Relaxed structures: La4As2SbBi

In La4As2SbBi, one La atom in 16 (next to 3 As, 2 Bi and 1 Sb) was replaced by Sr or Lu. All runs used one cell of 32 atoms, in which the atoms and the lattice relaxed.

La4As2SbBi (P2/m), relaxed in r2SCAN+D3(BJ):
{"group": "P2/m", "cell": {"a": 7.778, "b": 4.491, "c": 7.835, "beta": 109.32}, "sites": [["As", "1f", 0, 0.5, 0.5], ["As", "1g", 0.5, 0, 0.5], ["Bi", "1a", 0, 0, 0], ["La", "2m", 0.2464, 0, 0.7341], ["La", "2n", 0.2575, 0.5, 0.2674], ["Sb", "1e", 0.5, 0.5, 0]]}

Sr substituting for La (next to 3 As, 2 Bi and 1 Sb) in La4As2SbBi (P2/m), 1 in 16, relaxed in r2SCAN:
32
Lattice="5.2181 0 7.4729 -7.8216 9.0166 -0.0003 -7.8216 -9.0166 -0.0003" pbc="T T T"
Sb -3.918 -2.259 0.002
Sb -11.74 -2.25 0.001
Bi -7.811 0.003 0.012
Bi -7.811 4.505 0.012
Sr -6.499 -6.762 2.013
La -2.636 -4.512 1.989
La -6.501 -2.268 2.004
La -10.457 0.003 1.988
La -2.609 0.008 1.989
La -6.501 2.254 2.007
La -2.609 4.5 1.989
La -6.501 6.776 2.004
As -9.116 -2.265 3.729
As -1.294 -2.243 3.729
As -5.219 0.003 3.726
As -9.128 2.254 3.733
As -5.219 4.505 3.726
As -5.181 -4.453 3.782
As -1.364 2.254 3.781
As -5.181 8.961 3.782
La -3.931 -6.762 5.456
La -7.8 -4.515 5.464
La -3.924 -2.242 5.465
La -7.809 0.003 5.486
La 0.022 0.007 5.464
La -3.92 2.254 5.467
La -7.809 4.505 5.486
La -3.924 6.75 5.465
Bi -2.621 -4.482 7.448
Sb -6.477 2.254 7.444
Bi -2.621 8.991 7.448
Sb 1.308 2.254 7.468

Sr substituting for La (next to 3 As, 2 Bi and 1 Sb) in La4As2SbBi (P2/m), 1 in 16, relaxed in PBEsol:
32
Lattice="5.1329 0 7.3723 -7.6935 8.8712 -0.0006 -7.6935 -8.8712 -0.0006" pbc="T T T"
Sb -11.546 -2.213 -0.001
Sb -3.853 -2.222 0
Bi -7.682 0.004 0.012
Bi -7.682 4.432 0.012
Sr -6.392 -6.653 1.995
La -2.592 -4.438 1.966
La -6.393 -2.229 1.981
La -10.286 0.002 1.966
La -2.57 0.007 1.967
La -6.393 2.218 1.985
La -2.57 4.428 1.967
La -6.393 6.664 1.981
As -5.096 -4.382 3.731
As -8.968 -2.228 3.678
As -1.275 -2.207 3.678
As -5.133 0.002 3.677
As -8.978 2.218 3.681
As -1.341 2.218 3.729
As -5.133 4.433 3.677
As -5.096 8.817 3.731
La -3.868 -6.653 5.375
La -7.671 -4.441 5.387
La -3.859 -2.203 5.386
La -7.679 0.002 5.403
La 0.023 0.006 5.387
La -3.859 2.218 5.388
La -7.679 4.433 5.403
La -3.859 6.639 5.386
Bi -2.577 -4.414 7.349
Sb -6.376 2.218 7.345
Bi -2.577 8.849 7.349
Sb 1.286 2.218 7.367

Sr substituting for La (next to 3 As, 2 Bi and 1 Sb) in La4As2SbBi (P2/m), 1 in 16, relaxed in r2SCAN+D3(BJ):
32
Lattice="5.187 0 7.4357 -7.7756 8.9659 0.0002 -7.7756 -8.9659 0.0002" pbc="T T T"
Sb -11.671 -2.237 0.001
Sb -3.895 -2.245 0.001
Bi -7.765 0.003 0.012
Bi -7.765 4.48 0.012
Sr -6.461 -6.724 2.005
La -2.62 -4.486 1.979
La -6.463 -2.255 1.994
La -10.396 0.003 1.98
La -2.594 0.008 1.98
La -6.462 2.241 1.998
La -2.594 4.475 1.98
La -6.463 6.738 1.994
As -9.063 -2.252 3.711
As -1.288 -2.231 3.711
As -5.188 0.003 3.709
As -9.074 2.241 3.715
As -5.188 4.48 3.709
As -5.152 -4.43 3.761
As -1.354 2.241 3.76
As -5.152 8.913 3.761
La -3.908 -6.724 5.428
La -7.754 -4.49 5.437
La -3.9 -2.23 5.438
La 0.022 0.007 5.437
La -3.898 2.241 5.44
La -3.9 6.713 5.438
La -7.764 0.004 5.457
La -7.764 4.479 5.457
Bi -2.605 -4.46 7.413
Sb -6.444 2.241 7.41
Sb 1.3 2.241 7.431
Bi -2.605 8.943 7.413

Lu substituting for La (next to 3 As, 2 Bi and 1 Sb) in La4As2SbBi (P2/m), 1 in 16, relaxed in r2SCAN:
32
Lattice="5.1925 0 7.3978 -7.7874 8.9884 0.0026 -7.7874 -8.9884 0.0026" pbc="T T T"
Sb -3.895 2.247 0.006
Bi -7.745 -8.908 0.061
Bi -7.745 -4.574 0.061
Sb -11.759 2.247 0.057
Lu -6.468 -6.741 2.019
La -2.623 -4.507 1.957
La -6.477 -2.266 1.975
La -10.41 0.012 1.96
La -2.595 0.006 1.972
La -6.477 2.247 1.977
La -2.595 4.488 1.972
La -6.477 6.76 1.975
As -5.233 -8.907 3.646
As -5.233 -4.575 3.646
As -1.304 -2.259 3.702
As -9.091 -2.236 3.705
As -5.182 -0.015 3.712
As -9.083 2.247 3.701
As -1.218 2.247 3.653
As -5.182 4.509 3.712
La -3.919 -6.741 5.409
La -7.772 -4.511 5.415
La -3.9 -2.305 5.431
La -7.771 0 5.439
La 0.015 0.016 5.412
La -3.92 2.247 5.434
La -7.771 4.494 5.439
La -3.9 6.799 5.431
Sb -6.485 -2.26 7.397
Sb 1.303 -2.235 7.394
Bi -2.601 -0.014 7.388
Bi -2.601 4.508 7.388

Lu substituting for La (next to 3 As, 2 Bi and 1 Sb) in La4As2SbBi (P2/m), 1 in 16, relaxed in PBEsol:
32
Lattice="5.1052 0 7.3013 -7.6573 8.8408 0.0032 -7.6573 -8.8408 0.0032" pbc="T T T"
Sb -3.829 2.21 0.005
Bi -7.613 -8.756 0.061
Bi -7.613 -4.505 0.061
Sb -11.564 2.21 0.056
La -2.58 -4.432 1.938
La -10.237 0.011 1.941
Lu -6.358 -6.631 2.011
La -6.367 -2.229 1.958
La -2.555 0.005 1.953
La -6.367 2.21 1.959
La -2.555 4.415 1.953
La -6.367 6.649 1.958
As -5.145 -8.764 3.602
As -5.145 -4.497 3.602
As -1.205 2.21 3.609
As -8.938 -2.199 3.655
As -1.28 -2.221 3.652
As -5.095 -0.018 3.663
As -8.933 2.21 3.654
As -5.095 4.438 3.663
La -3.856 -6.631 5.33
La -7.643 -4.434 5.342
La 0.014 0.013 5.339
La -3.839 -2.275 5.351
La -7.638 -0.001 5.359
La -3.855 2.21 5.353
La -7.638 4.421 5.359
La -3.839 6.695 5.351
Sb -6.379 -2.221 7.302
Sb 1.279 -2.199 7.299
Bi -2.559 -0.017 7.292
Bi -2.559 4.437 7.292

Lu substituting for La (next to 3 As, 2 Bi and 1 Sb) in La4As2SbBi (P2/m), 1 in 16, relaxed in r2SCAN+D3(BJ):
32
Lattice="5.1634 0 7.3596 -7.7438 8.9384 0.0026 -7.7438 -8.9384 0.0026" pbc="T T T"
Sb -3.873 2.235 0.006
Bi -7.701 -8.857 0.061
Bi -7.701 -4.551 0.061
Sb -11.694 2.235 0.057
La -2.608 -4.481 1.948
Lu -6.432 -6.704 2.009
La -6.441 -2.253 1.966
La -10.352 0.012 1.95
La -2.581 0.006 1.963
La -6.44 2.235 1.968
La -2.581 4.463 1.963
La -6.441 6.723 1.966
As -5.204 -8.857 3.627
As -5.204 -4.55 3.627
As -1.212 2.235 3.634
As -9.04 -2.223 3.686
As -1.296 -2.246 3.683
As -5.153 -0.016 3.693
As -9.032 2.235 3.682
As -5.153 4.485 3.693
La -3.896 -6.704 5.381
La -7.73 -4.485 5.387
La -3.879 -2.296 5.402
La -7.727 0 5.41
La 0.014 0.016 5.384
La -3.897 2.235 5.404
La -7.727 4.469 5.41
La -3.879 6.765 5.402
Bi -2.587 -0.015 7.35
Bi -2.587 4.484 7.35
Sb -6.449 -2.247 7.359
Sb 1.295 -2.222 7.356
